Relaxed structures: C7H5P

Hydrostatic pressure was applied to C7H5P. The atoms and the lattice relaxed at each pressure.

C7H5P (Pc), relaxed in HSE06+D3 (VASP):
{"group": "Pc", "cell": {"a": 4.023, "b": 5.774, "c": 13.958, "beta": 95.08}, "sites": [["C", "2a", 0.0766, 0.0229, 0.1826], ["C", "2a", 0.2088, 0.2648, 0.5634], ["C", "2a", 0.2156, 0.1888, 0.6585], ["C", "2a", 0.3699, 0.3327, 0.7327], ["C", "2a", 0.5039, 0.4602, 0.7924], ["C", "2a", 0.8945, 0.1288, 0.0169], ["C", "2a", 0.9239, 0.1729, 0.1148], ["H", "2a", 0.0891, 0.0713, 0.2578], ["H", "2a", 0.3215, 0.4315, 0.5507], ["H", "2a", 0.6274, 0.4235, 0.3432], ["H", "2a", 0.7688, 0.2553, 0.9689], ["H", "2a", 0.8223, 0.3327, 0.1409], ["P", "2a", 0.0394, 0.1164, 0.4644]]}

C7H5P (Pc), at 0.5 GPa, relaxed in HSE06+D3 (VASP):
{"group": "Pc", "cell": {"a": 3.902, "b": 5.701, "c": 13.79, "beta": 95.02}, "sites": [["C", "2a", 0.0737, 0.0243, 0.1831], ["C", "2a", 0.2117, 0.267, 0.5626], ["C", "2a", 0.2159, 0.1905, 0.6589], ["C", "2a", 0.3715, 0.3368, 0.7341], ["C", "2a", 0.5074, 0.4669, 0.7944], ["C", "2a", 0.8928, 0.1335, 0.0153], ["C", "2a", 0.9198, 0.1772, 0.1144], ["H", "2a", 0.0842, 0.0726, 0.2593], ["H", "2a", 0.3273, 0.4359, 0.5498], ["H", "2a", 0.6339, 0.4139, 0.3454], ["H", "2a", 0.7662, 0.2622, 0.9665], ["H", "2a", 0.8151, 0.3388, 0.141], ["P", "2a", 0.0422, 0.115, 0.4624]]}

C7H5P (Pc), at 0.5 GPa, relaxed in rVV10 (our DFT code):
{"group": "Pc", "cell": {"a": 3.805, "b": 5.615, "c": 13.744, "beta": 93.89}, "sites": [["C", "2a", 0.064, 0.0321, 0.1832], ["C", "2a", 0.215, 0.1882, 0.6598], ["C", "2a", 0.2224, 0.2674, 0.5627], ["C", "2a", 0.3675, 0.3357, 0.7362], ["C", "2a", 0.5036, 0.4685, 0.7975], ["C", "2a", 0.8975, 0.1438, 0.0131], ["C", "2a", 0.9137, 0.1883, 0.1131], ["H", "2a", 0.0664, 0.0823, 0.2598], ["H", "2a", 0.3434, 0.4399, 0.5503], ["H", "2a", 0.6313, 0.4097, 0.3486], ["H", "2a", 0.7739, 0.2751, 0.9632], ["H", "2a", 0.8037, 0.3538, 0.1395], ["P", "2a", 0.0593, 0.112, 0.46]]}

C7H5P (Pc), at 0.5 GPa, relaxed in r2SCAN+D3(BJ) (our DFT code):
{"group": "Pc", "cell": {"a": 3.796, "b": 5.602, "c": 13.808, "beta": 93.59}, "sites": [["C", "2a", 0.0653, 0.0324, 0.1828], ["C", "2a", 0.2137, 0.1873, 0.6592], ["C", "2a", 0.2213, 0.2656, 0.563], ["C", "2a", 0.3633, 0.3355, 0.7345], ["C", "2a", 0.4959, 0.4679, 0.7953], ["C", "2a", 0.9026, 0.1448, 0.0149], ["C", "2a", 0.9185, 0.189, 0.1137], ["H", "2a", 0.0673, 0.0817, 0.2586], ["H", "2a", 0.3411, 0.4378, 0.5507], ["H", "2a", 0.62, 0.4107, 0.3462], ["H", "2a", 0.7817, 0.2771, 0.966], ["H", "2a", 0.8111, 0.3545, 0.14], ["P", "2a", 0.0599, 0.1103, 0.4622]]}

C7H5P (Pc), at 1 GPa, relaxed in HSE06+D3 (VASP):
{"group": "Pc", "cell": {"a": 3.815, "b": 5.629, "c": 13.658, "beta": 94.48}, "sites": [["C", "2a", 0.0663, 0.0302, 0.1832], ["C", "2a", 0.2141, 0.1872, 0.6595], ["C", "2a", 0.2197, 0.2643, 0.5624], ["C", "2a", 0.3659, 0.3355, 0.7359], ["C", "2a", 0.4998, 0.468, 0.797], ["C", "2a", 0.9007, 0.1423, 0.0134], ["C", "2a", 0.9171, 0.1858, 0.1133], ["H", "2a", 0.0693, 0.0788, 0.26], ["H", "2a", 0.3389, 0.4353, 0.5499], ["H", "2a", 0.6257, 0.4103, 0.3483], ["H", "2a", 0.7783, 0.2734, 0.9636], ["H", "2a", 0.808, 0.3493, 0.1397], ["P", "2a", 0.0579, 0.1094, 0.4608]]}

C7H5P (Pc), at 1 GPa, relaxed in rVV10 (our DFT code):
{"group": "Pc", "cell": {"a": 3.746, "b": 5.549, "c": 13.621, "beta": 93.06}, "sites": [["C", "2a", 0.0581, 0.0376, 0.1834], ["C", "2a", 0.2138, 0.1851, 0.6603], ["C", "2a", 0.2284, 0.2657, 0.5626], ["C", "2a", 0.3644, 0.3336, 0.7375], ["C", "2a", 0.5005, 0.4679, 0.7991], ["C", "2a", 0.9017, 0.1498, 0.0118], ["C", "2a", 0.9106, 0.1951, 0.1124], ["H", "2a", 0.0551, 0.0888, 0.2605], ["H", "2a", 0.3525, 0.4401, 0.5503], ["H", "2a", 0.6296, 0.4086, 0.3502], ["H", "2a", 0.7802, 0.2824, 0.9612], ["H", "2a", 0.7969, 0.3625, 0.1388], ["P", "2a", 0.0699, 0.1092, 0.4588]]}

C7H5P (Pc), at 1 GPa, relaxed in r2SCAN+D3(BJ) (our DFT code):
{"group": "Pc", "cell": {"a": 3.731, "b": 5.529, "c": 13.676, "beta": 93.04}, "sites": [["C", "2a", 0.0585, 0.0384, 0.1831], ["C", "2a", 0.2126, 0.1837, 0.6597], ["C", "2a", 0.2283, 0.2627, 0.5628], ["C", "2a", 0.3604, 0.3335, 0.736], ["C", "2a", 0.4931, 0.468, 0.7972], ["C", "2a", 0.9073, 0.1528, 0.0133], ["C", "2a", 0.9147, 0.1971, 0.113], ["H", "2a", 0.054, 0.088, 0.2595], ["H", "2a", 0.3516, 0.4367, 0.5506], ["H", "2a", 0.6177, 0.4081, 0.3481], ["H", "2a", 0.7885, 0.2868, 0.9636], ["H", "2a", 0.8031, 0.3643, 0.1393], ["P", "2a", 0.072, 0.1052, 0.4607]]}

C7H5P (Pc), at 1.5 GPa, relaxed in HSE06+D3 (VASP):
{"group": "Pc", "cell": {"a": 3.752, "b": 5.578, "c": 13.492, "beta": 92.83}, "sites": [["C", "2a", 0.0648, 0.0362, 0.1834], ["C", "2a", 0.2141, 0.1842, 0.6599], ["C", "2a", 0.222, 0.2654, 0.5622], ["C", "2a", 0.3648, 0.3317, 0.7372], ["C", "2a", 0.4985, 0.4642, 0.7987], ["C", "2a", 0.9017, 0.1438, 0.0121], ["C", "2a", 0.916, 0.191, 0.1127], ["H", "2a", 0.0663, 0.0881, 0.2607], ["H", "2a", 0.3423, 0.4386, 0.5498], ["H", "2a", 0.6254, 0.4139, 0.3501], ["H", "2a", 0.7796, 0.2744, 0.9615], ["H", "2a", 0.8054, 0.3572, 0.1391], ["P", "2a", 0.0609, 0.1125, 0.4595]]}

C7H5P (Pc), at 1.5 GPa, relaxed in r2SCAN+D3(BJ) (our DFT code):
{"group": "Pc", "cell": {"a": 3.682, "b": 5.49, "c": 13.531, "beta": 91.67}, "sites": [["C", "2a", 0.061, 0.0444, 0.1834], ["C", "2a", 0.2143, 0.1806, 0.66], ["C", "2a", 0.2275, 0.2641, 0.5625], ["C", "2a", 0.3634, 0.329, 0.7368], ["C", "2a", 0.497, 0.4631, 0.7983], ["C", "2a", 0.9018, 0.1529, 0.0125], ["C", "2a", 0.9132, 0.2014, 0.1129], ["H", "2a", 0.0599, 0.0979, 0.2603], ["H", "2a", 0.3512, 0.44, 0.5501], ["H", "2a", 0.6256, 0.4133, 0.349], ["H", "2a", 0.7792, 0.2854, 0.9624], ["H", "2a", 0.8014, 0.371, 0.1393], ["P", "2a", 0.0662, 0.1094, 0.4596]]}
